Relaxed structures: Cu2CdSiTe4

Biaxial strain was applied to Cu2CdSiTe4 in the (001) plane. Positive strain is tensile. The atoms and the rest of the lattice relaxed, so that the only stress is the imposed one.

Cu2CdSiTe4 (I-42m), relaxed in B3LYP+SOC (our DFT code):
{"group": "I-42m", "cell": {"a": 6.27, "c": 12.18}, "sites": [["Cd", "2a", 0, 0, 0], ["Cu", "4d", 0, 0.5, 0.25], ["Si", "2b", 0, 0, 0.5], ["Te", "8i", 0.2282, 0.2282, 0.6314]]}

Cu2CdSiTe4 (I-42m), +0.5% biaxial strain in the (001) plane, relaxed in HSE06 (our DFT code):
{"group": "I-42m", "cell": {"a": 6.195, "c": 11.829}, "sites": [["Cd", "2a", 0, 0, 0], ["Cu", "4d", 0, 0.5, 0.25], ["Si", "2b", 0, 0, 0.5], ["Te", "8i", 0.2279, 0.2279, 0.6327]]}

Cu2CdSiTe4 (I-42m), +0.5% biaxial strain in the (001) plane, relaxed in PBEsol (our DFT code):
{"group": "I-42m", "cell": {"a": 6.121, "c": 11.689}, "sites": [["Cd", "2a", 0, 0, 0], ["Cu", "4d", 0, 0.5, 0.25], ["Si", "2b", 0, 0, 0.5], ["Te", "8i", 0.231, 0.231, 0.6361]]}

Cu2CdSiTe4 (I-42m), +0.5% biaxial strain in the (001) plane, relaxed in r2SCAN (our DFT code):
{"group": "I-42m", "cell": {"a": 6.178, "c": 11.784}, "sites": [["Cd", "2a", 0, 0, 0], ["Cu", "4d", 0, 0.5, 0.25], ["Si", "2b", 0, 0, 0.5], ["Te", "8i", 0.2293, 0.2293, 0.6347]]}

Cu2CdSiTe4 (I-42m), +0.5% biaxial strain in the (001) plane, relaxed in B3LYP+SOC (our DFT code):
{"group": "I-42m", "cell": {"a": 6.3, "c": 12.115}, "sites": [["Cd", "2a", 0, 0, 0], ["Cu", "4d", 0, 0.5, 0.25], ["Si", "2b", 0, 0, 0.5], ["Te", "8i", 0.228, 0.228, 0.6316]]}

Cu2CdSiTe4 (I-42m), +1% biaxial strain in the (001) plane, relaxed in HSE06 (our DFT code):
{"group": "I-42m", "cell": {"a": 6.226, "c": 11.757}, "sites": [["Cd", "2a", 0, 0, 0], ["Cu", "4d", 0, 0.5, 0.25], ["Si", "2b", 0, 0, 0.5], ["Te", "8i", 0.2277, 0.2277, 0.6329]]}

Cu2CdSiTe4 (I-42m), +1% biaxial strain in the (001) plane, relaxed in PBEsol (our DFT code):
{"group": "I-42m", "cell": {"a": 6.151, "c": 11.614}, "sites": [["Cd", "2a", 0, 0, 0], ["Cu", "4d", 0, 0.5, 0.25], ["Si", "2b", 0, 0, 0.5], ["Te", "8i", 0.2308, 0.2308, 0.6363]]}

Cu2CdSiTe4 (I-42m), +1% biaxial strain in the (001) plane, relaxed in r2SCAN (our DFT code):
{"group": "I-42m", "cell": {"a": 6.208, "c": 11.711}, "sites": [["Cd", "2a", 0, 0, 0], ["Cu", "4d", 0, 0.5, 0.25], ["Si", "2b", 0, 0, 0.5], ["Te", "8i", 0.2292, 0.2292, 0.6349]]}

Cu2CdSiTe4 (I-42m), +1% biaxial strain in the (001) plane, relaxed in B3LYP+SOC (our DFT code):
{"group": "I-42m", "cell": {"a": 6.332, "c": 12.049}, "sites": [["Cd", "2a", 0, 0, 0], ["Cu", "4d", 0, 0.5, 0.25], ["Si", "2b", 0, 0, 0.5], ["Te", "8i", 0.2277, 0.2277, 0.6317]]}

Cu2CdSiTe4 (I-42m), +1.5% biaxial strain in the (001) plane, relaxed in HSE06 (our DFT code):
{"group": "I-42m", "cell": {"a": 6.257, "c": 11.685}, "sites": [["Cd", "2a", 0, 0, 0], ["Cu", "4d", 0, 0.5, 0.25], ["Si", "2b", 0, 0, 0.5], ["Te", "8i", 0.2275, 0.2275, 0.6331]]}

Cu2CdSiTe4 (I-42m), +1.5% biaxial strain in the (001) plane, relaxed in PBEsol (our DFT code):
{"group": "I-42m", "cell": {"a": 6.181, "c": 11.538}, "sites": [["Cd", "2a", 0, 0, 0], ["Cu", "4d", 0, 0.5, 0.25], ["Si", "2b", 0, 0, 0.5], ["Te", "8i", 0.2306, 0.2306, 0.6365]]}

Cu2CdSiTe4 (I-42m), +1.5% biaxial strain in the (001) plane, relaxed in r2SCAN (our DFT code):
{"group": "I-42m", "cell": {"a": 6.239, "c": 11.637}, "sites": [["Cd", "2a", 0, 0, 0], ["Cu", "4d", 0, 0.5, 0.25], ["Si", "2b", 0, 0, 0.5], ["Te", "8i", 0.229, 0.229, 0.6351]]}

Cu2CdSiTe4 (I-42m), +1.5% biaxial strain in the (001) plane, relaxed in B3LYP+SOC (our DFT code):
{"group": "I-42m", "cell": {"a": 6.363, "c": 11.982}, "sites": [["Cd", "2a", 0, 0, 0], ["Cu", "4d", 0, 0.5, 0.25], ["Si", "2b", 0, 0, 0.5], ["Te", "8i", 0.2275, 0.2275, 0.6319]]}

Cu2CdSiTe4 (I-42m), +1.5% biaxial strain in the (001) plane, relaxed in LDA (SIESTA):
{"group": "I-42m", "cell": {"a": 6.178, "c": 11.511}, "sites": [["Cd", "2a", 0, 0, 0], ["Cu", "4d", 0, 0.5, 0.25], ["Si", "2b", 0, 0, 0.5], ["Te", "8i", 0.2318, 0.2318, 0.6361]]}

Cu2CdSiTe4 (I-42m), +1.5% biaxial strain in the (001) plane, other dimensions held, relaxed in HSE06 (our DFT code):
{"group": "I-42m", "cell": {"a": 6.257, "c": 11.901}, "sites": [["Cd", "2a", 0, 0, 0], ["Cu", "4d", 0, 0.5, 0.25], ["Si", "2b", 0, 0, 0.5], ["Te", "8i", 0.2273, 0.2273, 0.6323]]}

Cu2CdSiTe4 (I-42m), +1.5% biaxial strain in the (001) plane, other dimensions held, relaxed in PBEsol (our DFT code):
{"group": "I-42m", "cell": {"a": 6.181, "c": 11.764}, "sites": [["Cd", "2a", 0, 0, 0], ["Cu", "4d", 0, 0.5, 0.25], ["Si", "2b", 0, 0, 0.5], ["Te", "8i", 0.2305, 0.2305, 0.636]]}

Cu2CdSiTe4 (I-42m), +1.5% biaxial strain in the (001) plane, other dimensions held, relaxed in r2SCAN (our DFT code):
{"group": "I-42m", "cell": {"a": 6.239, "c": 11.856}, "sites": [["Cd", "2a", 0, 0, 0], ["Cu", "4d", 0, 0.5, 0.25], ["Si", "2b", 0, 0, 0.5], ["Te", "8i", 0.2289, 0.2289, 0.6345]]}

Cu2CdSiTe4 (I-42m), +1.5% biaxial strain in the (001) plane, other dimensions held, relaxed in B3LYP+SOC (our DFT code):
{"group": "I-42m", "cell": {"a": 6.363, "c": 12.184}, "sites": [["Cd", "2a", 0, 0, 0], ["Cu", "4d", 0, 0.5, 0.25], ["Si", "2b", 0, 0, 0.5], ["Te", "8i", 0.2274, 0.2274, 0.6312]]}
